Relaxed structures: CdHg2Se3

One point defect at a time was put into CdHg2Se3: Se vacancy (3-fold site); Se vacancy (2-fold site). The perfect cell has 24 atoms. Its lattice was held, and the atoms relaxed.

CdHg2Se3 (C2), relaxed in PBEsol (VASP):
{"group": "C2", "cell": {"a": 7.262, "b": 4.3, "c": 9.741, "beta": 92.98}, "sites": [["Cd", "2b", 0, 0.6165, 0.5], ["Hg", "4c", 0.166, 0.1678, 0.1665], ["Se", "2a", 0, 0.5407, 0], ["Se", "4c", 0.2318, 0.2536, 0.6611]]}

A neutral Se vacancy (3-fold site) in CdHg2Se3 (C2), 24-atom cell, relaxed in PBEsol (VASP):
23
Lattice="7.2595 -4.3004 0.1952 -7.2595 -4.3004 -0.1952 -0.2453 4.3004 -9.738" pbc="T T T"
Se -3.91 -0.16 -9.778
Se -0.248 2.109 -9.709
Se 3.283 -0.184 -9.481
Hg -1.194 -0.57 -8.312
Hg 2.071 1.539 -8.054
Hg 2.099 -2.859 -8.042
Hg 5.658 -0.574 -8.042
Se -2.071 1.021 -6.562
Se -5.688 -1.068 -6.424
Se -1.867 -3.369 -6.186
Se 1.403 -1.273 -6.184
Cd -3.277 -1.113 -5.423
Cd -0.17 1.592 -4.854
Cd 3.464 -0.527 -4.805
Cd 0.185 -2.864 -4.391
Se -5.396 -3.211 -3.462
Se -1.949 -5.591 -3.312
Se -1.73 -1.147 -3.281
Hg 0.843 -4.502 -2.285
Hg -2.61 -2.904 -1.715
Hg 1.091 -0.498 -1.484
Hg 4.787 -2.947 -1.308
Se 0.177 -6.346 -0.246

A neutral Se vacancy (2-fold site) in CdHg2Se3 (C2), 24-atom cell, relaxed in PBEsol (VASP):
23
Lattice="7.2595 -4.3004 0.1952 -7.2595 -4.3004 -0.1952 -0.2453 4.3004 -9.738" pbc="T T T"
Se -0.294 1.98 -9.729
Hg 2.593 -2.975 -8.527
Hg 5.863 -0.671 -7.966
Hg 2.265 1.483 -7.981
Hg -0.976 -0.758 -7.918
Se 1.672 -1.35 -6.554
Se -5.673 -0.97 -6.629
Se -2.124 -3.241 -6.477
Se -2.035 1.026 -6.489
Cd -0.123 -2.632 -4.869
Cd -3.68 -0.497 -4.944
Cd -0.123 1.873 -4.869
Cd 3.434 -0.497 -4.794
Se -5.47 -3.275 -3.444
Se -1.832 -5.27 -3.304
Se 1.878 -3.241 -3.261
Se -1.918 -1.35 -3.184
Hg 0.73 -0.758 -1.82
Hg 1.151 -4.972 -1.577
Hg 4.75 -2.818 -1.561
Hg -2.839 -2.975 -1.211
Se 0.048 -6.621 -0.009
Se 3.63 -4.339 0.098
